Relaxed structures: ScNiBi

In ScNiBi, one Bi atom in 8 was replaced by Sb, Te or Pb. All runs used one cell of 24 atoms, in which the atoms and the lattice relaxed.

ScNiBi (F-43m), relaxed in r2SCAN (our DFT code):
{"group": "F-43m", "cell": {"a": 6.209}, "sites": [["Bi", "4b", 0, 0, 0.5], ["Ni", "4d", 0.25, 0.25, 0.75], ["Sc", "4a", 0, 0, 0]]}

ScNiBi (F-43m), relaxed in r2SCAN+SOC (our DFT code):
{"group": "F-43m", "cell": {"a": 6.206}, "sites": [["Bi", "4b", 0, 0, 0.5], ["Ni", "4d", 0.25, 0.25, 0.75], ["Sc", "4a", 0, 0, 0]]}

ScNiBi (F-43m), relaxed in HSEsol (our DFT code):
{"group": "F-43m", "cell": {"a": 6.134}, "sites": [["Bi", "4b", 0, 0, 0.5], ["Ni", "4d", 0.25, 0.25, 0.75], ["Sc", "4a", 0, 0, 0]]}

ScNiBi (F-43m), relaxed in HSE06 (our DFT code):
{"group": "F-43m", "cell": {"a": 6.196}, "sites": [["Bi", "4b", 0, 0, 0.5], ["Ni", "4d", 0.25, 0.25, 0.75], ["Sc", "4a", 0, 0, 0]]}

Sb substituting for Bi in ScNiBi (F-43m), 1 in 8, relaxed in r2SCAN (our DFT code):
{"group": "F-43m", "cell": {"a": 12.385}, "sites": [["Bi", "4c", 0.25, 0.25, 0.25], ["Bi", "24f", 0, 0, 0.25], ["Ni", "16e", 0.1249, 0.1249, 0.1249], ["Ni", "16e", 0.1274, 0.1274, 0.6274], ["Sb", "4d", 0.25, 0.25, 0.75], ["Sc", "4a", 0, 0, 0], ["Sc", "4b", 0, 0, 0.5], ["Sc", "24g", 0.0015, 0.25, 0.75]]}

Sb substituting for Bi in ScNiBi (F-43m), 1 in 8, relaxed in PBEsol (our DFT code):
{"group": "F-43m", "cell": {"a": 12.294}, "sites": [["Bi", "4c", 0.25, 0.25, 0.25], ["Bi", "24f", 0, 0, 0.2501], ["Ni", "16e", 0.1249, 0.1249, 0.1249], ["Ni", "16e", 0.1274, 0.1274, 0.6274], ["Sb", "4d", 0.25, 0.25, 0.75], ["Sc", "4a", 0, 0, 0], ["Sc", "4b", 0, 0, 0.5], ["Sc", "24g", 0.0015, 0.25, 0.75]]}

Sb substituting for Bi in ScNiBi (F-43m), 1 in 8, relaxed in r2SCAN+SOC (our DFT code):
{"group": "F-43m", "cell": {"a": 12.379}, "sites": [["Bi", "4c", 0.25, 0.25, 0.25], ["Bi", "24f", 0, 0, 0.2501], ["Ni", "16e", 0.1249, 0.1249, 0.1249], ["Ni", "16e", 0.1276, 0.1276, 0.6276], ["Sb", "4d", 0.25, 0.25, 0.75], ["Sc", "4a", 0, 0, 0], ["Sc", "4b", 0, 0, 0.5], ["Sc", "24g", 0.0014, 0.25, 0.75]]}

Sb substituting for Bi in ScNiBi (F-43m), 1 in 8, relaxed in HSEsol (our DFT code):
{"group": "F-43m", "cell": {"a": 12.237}, "sites": [["Bi", "4c", 0.25, 0.25, 0.25], ["Bi", "24f", 0, 0, 0.2501], ["Ni", "16e", 0.125, 0.125, 0.125], ["Ni", "16e", 0.1273, 0.1273, 0.6273], ["Sb", "4d", 0.25, 0.25, 0.75], ["Sc", "4a", 0, 0, 0], ["Sc", "4b", 0, 0, 0.5], ["Sc", "24g", 0.0014, 0.25, 0.75]]}

Sb substituting for Bi in ScNiBi (F-43m), 1 in 8, relaxed in HSE06 (our DFT code):
{"group": "F-43m", "cell": {"a": 12.36}, "sites": [["Bi", "4c", 0.25, 0.25, 0.25], ["Bi", "24f", 0, 0, 0.2501], ["Ni", "16e", 0.125, 0.125, 0.125], ["Ni", "16e", 0.1274, 0.1274, 0.6274], ["Sb", "4d", 0.25, 0.25, 0.75], ["Sc", "4a", 0, 0, 0], ["Sc", "4b", 0, 0, 0.5], ["Sc", "24g", 0.0014, 0.25, 0.75]]}

Sb substituting for Bi in ScNiBi (F-43m), 1 in 8, relaxed in WC (SIESTA):
{"group": "F-43m", "cell": {"a": 12.297}, "sites": [["Bi", "4c", 0.25, 0.25, 0.25], ["Bi", "24f", 0, 0, 0.2502], ["Ni", "16e", 0.1249, 0.1249, 0.1249], ["Ni", "16e", 0.1277, 0.1277, 0.6277], ["Sb", "4d", 0.25, 0.25, 0.75], ["Sc", "4a", 0, 0, 0], ["Sc", "4b", 0, 0, 0.5], ["Sc", "24g", 0.0017, 0.25, 0.75]]}

Te substituting for Bi in ScNiBi (F-43m), 1 in 8, relaxed in r2SCAN (our DFT code):
{"group": "F-43m", "cell": {"a": 12.387}, "sites": [["Bi", "4c", 0.25, 0.25, 0.25], ["Bi", "24f", 0, 0, 0.2495], ["Ni", "16e", 0.1252, 0.1252, 0.1252], ["Ni", "16e", 0.1277, 0.1277, 0.6277], ["Sc", "4a", 0, 0, 0], ["Sc", "4b", 0, 0, 0.5], ["Sc", "24g", 0.001, 0.25, 0.25], ["Te", "4d", 0.25, 0.25, 0.75]]}

Te substituting for Bi in ScNiBi (F-43m), 1 in 8, relaxed in PBEsol (our DFT code):
{"group": "F-43m", "cell": {"a": 12.294}, "sites": [["Bi", "4c", 0.25, 0.25, 0.25], ["Bi", "24f", 0, 0, 0.2496], ["Ni", "16e", 0.1252, 0.1252, 0.1252], ["Ni", "16e", 0.1279, 0.1279, 0.6279], ["Sc", "4a", 0, 0, 0], ["Sc", "4b", 0, 0, 0.5], ["Sc", "24g", 0.0008, 0.25, 0.25], ["Te", "4d", 0.25, 0.25, 0.75]]}

Te substituting for Bi in ScNiBi (F-43m), 1 in 8, relaxed in r2SCAN+SOC (our DFT code):
{"group": "F-43m", "cell": {"a": 12.381}, "sites": [["Bi", "4c", 0.25, 0.25, 0.25], ["Bi", "24f", 0, 0, 0.2496], ["Ni", "16e", 0.1252, 0.1252, 0.1252], ["Ni", "16e", 0.1278, 0.1278, 0.6278], ["Sc", "4a", 0, 0, 0], ["Sc", "4b", 0, 0, 0.5], ["Sc", "24g", 0.0011, 0.25, 0.25], ["Te", "4d", 0.25, 0.25, 0.75]]}

Te substituting for Bi in ScNiBi (F-43m), 1 in 8, relaxed in WC (SIESTA):
{"group": "F-43m", "cell": {"a": 12.298}, "sites": [["Bi", "4c", 0.25, 0.25, 0.25], ["Bi", "24f", 0, 0, 0.2499], ["Ni", "16e", 0.1253, 0.1253, 0.1253], ["Ni", "16e", 0.128, 0.128, 0.628], ["Sc", "4a", 0, 0, 0], ["Sc", "4b", 0, 0, 0.5], ["Sc", "24g", 0.0008, 0.25, 0.25], ["Te", "4d", 0.25, 0.25, 0.75]]}

Pb substituting for Bi in ScNiBi (F-43m), 1 in 8, relaxed in r2SCAN (our DFT code):
{"group": "F-43m", "cell": {"a": 12.422}, "sites": [["Bi", "4c", 0.25, 0.25, 0.25], ["Bi", "24f", 0, 0, 0.2502], ["Ni", "16e", 0.1245, 0.1245, 0.6245], ["Ni", "16e", 0.1246, 0.1246, 0.1246], ["Pb", "4d", 0.25, 0.25, 0.75], ["Sc", "4a", 0, 0, 0], ["Sc", "4b", 0, 0, 0.5], ["Sc", "24g", 0.0024, 0.25, 0.75]]}

Pb substituting for Bi in ScNiBi (F-43m), 1 in 8, relaxed in PBEsol (our DFT code):
{"group": "F-43m", "cell": {"a": 12.332}, "sites": [["Bi", "4c", 0.25, 0.25, 0.25], ["Bi", "24f", 0, 0, 0.2502], ["Ni", "16e", 0.1245, 0.1245, 0.6245], ["Ni", "16e", 0.1246, 0.1246, 0.1246], ["Pb", "4d", 0.25, 0.25, 0.75], ["Sc", "4a", 0, 0, 0], ["Sc", "4b", 0, 0, 0.5], ["Sc", "24g", 0.0022, 0.25, 0.75]]}

Pb substituting for Bi in ScNiBi (F-43m), 1 in 8, relaxed in r2SCAN+SOC (our DFT code):
{"group": "F-43m", "cell": {"a": 12.413}, "sites": [["Bi", "4c", 0.25, 0.25, 0.25], ["Bi", "24f", 0, 0, 0.2502], ["Ni", "16e", 0.1246, 0.1246, 0.1246], ["Ni", "16e", 0.1246, 0.1246, 0.6246], ["Pb", "4d", 0.25, 0.25, 0.75], ["Sc", "4a", 0, 0, 0], ["Sc", "4b", 0, 0, 0.5], ["Sc", "24g", 0.0026, 0.25, 0.75]]}

Pb substituting for Bi in ScNiBi (F-43m), 1 in 8, relaxed in HSE06 (our DFT code):
{"group": "F-43m", "cell": {"a": 12.397}, "sites": [["Bi", "4c", 0.25, 0.25, 0.25], ["Bi", "24f", 0, 0, 0.2502], ["Ni", "16e", 0.1244, 0.1244, 0.6243], ["Ni", "16e", 0.1246, 0.1246, 0.1246], ["Pb", "4d", 0.25, 0.25, 0.75], ["Sc", "4a", 0, 0, 0], ["Sc", "4b", 0, 0, 0.5], ["Sc", "24g", 0.0025, 0.25, 0.75]]}

Pb substituting for Bi in ScNiBi (F-43m), 1 in 8, relaxed in WC (SIESTA):
{"group": "F-43m", "cell": {"a": 12.336}, "sites": [["Bi", "4c", 0.25, 0.25, 0.25], ["Bi", "24f", 0, 0, 0.2501], ["Ni", "16e", 0.1246, 0.1246, 0.6246], ["Ni", "16e", 0.1246, 0.1246, 0.1246], ["Pb", "4d", 0.25, 0.25, 0.75], ["Sc", "4a", 0, 0, 0], ["Sc", "4b", 0, 0, 0.5], ["Sc", "24g", 0.0023, 0.25, 0.75]]}
